Relaxed structures: Al4PAs3

In Al4PAs3, one Al atom in 16 (site 3 of 4) was replaced by Be, Ti or Zn. All runs used one cell of 32 atoms, in which the atoms and the lattice relaxed.

Al4PAs3 (Pmn21), relaxed in r2SCAN:
{"group": "Pmn2_1", "cell": {"a": 3.979, "b": 15.925, "c": 5.624}, "sites": [["Al", "2a", 0, 0.0584, 0.0105], ["Al", "2a", 0, 0.3101, 0.9965], ["Al", "2a", 0, 0.5637, 0.997], ["Al", "2a", 0, 0.8181, 0.9956], ["As", "2a", 0, 0.1827, 0.7507], ["As", "2a", 0, 0.4369, 0.7492], ["As", "2a", 0, 0.6906, 0.7496], ["P", "2a", 0, 0.9401, 0.7509]]}

Al4PAs3 (Pmn21), relaxed in PBEsol:
{"group": "Pmn2_1", "cell": {"a": 3.976, "b": 15.913, "c": 5.618}, "sites": [["Al", "2a", 0, 0.0581, 0.0112], ["Al", "2a", 0, 0.3099, 0.9961], ["Al", "2a", 0, 0.5638, 0.9967], ["Al", "2a", 0, 0.8185, 0.9954], ["As", "2a", 0, 0.1823, 0.7508], ["As", "2a", 0, 0.4369, 0.7493], ["As", "2a", 0, 0.6908, 0.7497], ["P", "2a", 0, 0.9403, 0.7507]]}

Be substituting for Al (site 3 of 4) in Al4PAs3 (Pmn21), 1 in 16, relaxed in r2SCAN:
32
Lattice="-3.9561 0.0005 -5.6093 3.9561 0.0005 -5.6093 0 -15.8138 0.0014" pbc="T T T"
Al -0.004 -10.937 -11.191
Al -0.003 -6.876 -11.198
As 0 -12.96 -9.827
As -0.002 -8.905 -9.819
As 0 -4.859 -9.822
P 0.094 -0.944 -9.733
Al -1.978 -12.976 -8.385
Al 1.978 -13.032 -8.372
Al -1.978 -8.916 -8.391
Al 1.978 -8.913 -8.392
Al -1.978 -4.872 -8.391
Al 1.978 -4.808 -8.375
P 1.978 -15 -7.063
As 1.978 -2.742 -7.073
P -1.978 -14.89 -7.002
As 1.978 -10.951 -7.025
As -1.978 -10.934 -7.012
As -1.978 -6.9 -7.009
As 1.978 -6.875 -7.021
As -1.978 -2.871 -7.005
Al 0.025 -14.967 -5.676
Al 0.004 -10.937 -5.582
Al 0.003 -6.877 -5.589
Al 0.026 -2.8 -5.582
Al 3.93 -2.8 -5.582
As 0 -12.96 -4.218
As 0.002 -8.905 -4.209
As 0 -4.859 -4.212
P -0.094 -0.944 -4.123
Be -1.978 -0.9 -2.88
Al 1.978 -0.921 -2.912
Al -0.025 -14.968 -0.067

Be substituting for Al (site 3 of 4) in Al4PAs3 (Pmn21), 1 in 16, relaxed in PBEsol:
32
Lattice="-3.9495 0.0003 -5.6011 3.9495 0.0003 -5.6011 0 -15.7895 0.0008" pbc="T T T"
Al -0.004 -10.926 -11.172
Al -0.003 -6.861 -11.179
As 0.001 -12.954 -9.816
As -0.001 -8.892 -9.807
As 0.002 -4.841 -9.81
P 0.109 -0.939 -9.703
Al -1.975 -12.966 -8.373
Al 1.975 -13.029 -8.357
Al -1.975 -8.904 -8.377
Al 1.975 -8.902 -8.376
Al -1.975 -4.858 -8.377
Al 1.975 -4.788 -8.356
P 1.975 -15.003 -7.06
As 1.975 -2.709 -7.072
P -1.975 -14.875 -6.989
As -1.975 -10.924 -7.004
As 1.975 -10.945 -7.018
As -1.975 -6.887 -7.001
As 1.975 -6.86 -7.013
As -1.975 -2.855 -6.993
Al 0.027 -14.957 -5.673
Al 0.004 -10.927 -5.571
Al 0.003 -6.861 -5.578
Al 0.03 -2.782 -5.574
Al 3.92 -2.782 -5.574
As -0.001 -12.954 -4.215
As 0.001 -8.892 -4.205
As -0.002 -4.841 -4.209
P -0.109 -0.939 -4.102
Be -1.975 -0.895 -2.883
Al 1.975 -0.915 -2.918
Al -0.027 -14.958 -0.072

Ti substituting for Al (site 3 of 4) in Al4PAs3 (Pmn21), 1 in 16, spin-polarized, relaxed in r2SCAN:
32
Lattice="-3.9997 -0.0009 -5.6191 3.9997 -0.0009 -5.6191 0 -15.9806 -0.0027" pbc="T T T"
Al 0 -11.023 -11.22
Al -0.001 -6.981 -11.224
Al -0.006 -2.927 -11.215
P -0.056 -0.962 -9.865
As 0.001 -13.05 -9.832
As -0.001 -9.001 -9.828
As -0.001 -4.96 -9.828
Al -2 -13.075 -8.402
Al 2 -13.036 -8.402
Al -2 -9.01 -8.412
Al 2 -9.008 -8.418
Al -2 -4.96 -8.406
Al 2 -4.994 -8.413
P -2 -15.023 -7.024
P 2 -14.959 -7.017
As -2 -11.037 -7.02
As 2 -11.014 -7.017
As -2 -6.986 -7.017
As 2 -7.003 -7.017
As 2 -2.974 -7.034
As -2 -2.925 -7.02
Al 0.002 -15.032 -5.678
Al 0 -11.022 -5.601
Al 0.001 -6.98 -5.605
Al 0.006 -2.926 -5.596
As -0.001 -13.049 -4.213
As 0.001 -9 -4.208
As 0.001 -4.959 -4.209
P 0.056 -0.962 -4.246
Ti -2 -0.923 -2.894
Al 2 -0.935 -2.864
Al -0.002 -15.031 -0.059

Ti substituting for Al (site 3 of 4) in Al4PAs3 (Pmn21), 1 in 16, spin-polarized, relaxed in PBEsol:
32
Lattice="-3.9881 -0.0006 -5.6284 3.9881 -0.0006 -5.6284 0 -15.9192 -0.0018" pbc="T T T"
Al 0.001 -10.986 -11.237
Al 0.001 -6.95 -11.24
Al 0.003 -2.905 -11.233
P -0.024 -0.956 -9.873
As 0.002 -13.009 -9.848
As 0 -8.967 -9.844
As 0 -4.933 -9.844
Al -1.994 -13.031 -8.418
Al 1.994 -13.012 -8.419
Al -1.994 -8.978 -8.426
Al 1.994 -8.975 -8.429
Al 1.994 -4.952 -8.427
Al -1.994 -4.937 -8.421
P -1.994 -14.97 -7.042
P 1.994 -14.936 -7.018
As -1.994 -10.999 -7.033
As 1.994 -10.988 -7.029
As -1.994 -6.958 -7.03
As 1.994 -6.963 -7.027
As -1.994 -2.907 -7.041
As 1.994 -2.917 -7.044
Al -0.008 -14.983 -5.69
Al -0.001 -10.985 -5.608
Al -0.001 -6.95 -5.612
Al -0.003 -2.905 -5.604
As -0.002 -13.008 -4.22
As 0 -8.966 -4.216
As 0 -4.932 -4.216
P 0.024 -0.955 -4.245
Ti -1.994 -0.908 -2.889
Al 1.994 -0.927 -2.882
Al 0.008 -14.983 -0.061

Zn substituting for Al (site 3 of 4) in Al4PAs3 (Pmn21), 1 in 16, relaxed in r2SCAN:
32
Lattice="-3.9778 -0.0007 -5.6371 3.9778 -0.0007 -5.6371 0 -15.8771 -0.0019" pbc="T T T"
Al 0 -6.918 -11.253
Al 0 -10.97 -11.247
As 0.003 -12.987 -9.865
As -0.001 -8.942 -9.86
As 0.001 -4.906 -9.861
P -0.002 -0.953 -9.869
Al -1.989 -13.014 -8.428
Al 1.989 -13.022 -8.42
Al -1.989 -8.952 -8.431
Al 1.989 -8.953 -8.437
Al -1.989 -4.904 -8.433
Al 1.989 -4.9 -8.427
As 1.989 -2.892 -7.063
P -1.989 -14.94 -7.046
P 1.989 -14.93 -7.047
As -1.989 -10.972 -7.043
As 1.989 -10.968 -7.043
As -1.989 -6.933 -7.041
As 1.989 -6.938 -7.04
As -1.989 -2.89 -7.047
Al 0.019 -14.979 -5.708
Al 0 -10.97 -5.61
Al 0 -6.918 -5.616
Al 0.019 -2.86 -5.617
Al 3.959 -2.86 -5.617
As -0.003 -12.987 -4.227
As 0.001 -8.941 -4.223
As -0.001 -4.905 -4.224
P 0.002 -0.952 -4.232
Zn -1.989 -0.905 -2.914
Al 1.989 -0.924 -2.918
Al -0.019 -14.978 -0.071

Zn substituting for Al (site 3 of 4) in Al4PAs3 (Pmn21), 1 in 16, relaxed in PBEsol:
32
Lattice="-3.9711 -0.0003 -5.6321 3.9711 -0.0003 -5.6321 0 -15.8542 -0.0009" pbc="T T T"
Al 0 -10.959 -11.233
Al 0 -6.904 -11.24
As 0.004 -12.979 -9.857
As -0.001 -8.929 -9.852
As 0.002 -4.891 -9.852
P 0.009 -0.948 -9.851
Al -1.986 -13.005 -8.419
Al 1.986 -13.011 -8.408
Al -1.986 -8.94 -8.421
Al 1.986 -8.939 -8.426
Al -1.986 -4.89 -8.422
Al 1.986 -4.883 -8.413
As 1.986 -2.863 -7.065
P -1.986 -14.925 -7.036
P 1.986 -14.922 -7.045
As -1.986 -10.962 -7.038
As 1.986 -10.957 -7.038
As -1.986 -6.92 -7.035
As 1.986 -6.923 -7.035
As -1.986 -2.875 -7.039
Al 0.021 -14.966 -5.708
Al 0 -10.959 -5.601
Al 0 -6.904 -5.608
Al 0.022 -2.847 -5.612
Al 3.949 -2.847 -5.612
As -0.004 -12.979 -4.225
As 0.001 -8.929 -4.22
As -0.002 -4.891 -4.22
P -0.009 -0.948 -4.219
Zn -1.986 -0.896 -2.918
Al 1.986 -0.918 -2.925
Al -0.021 -14.966 -0.076
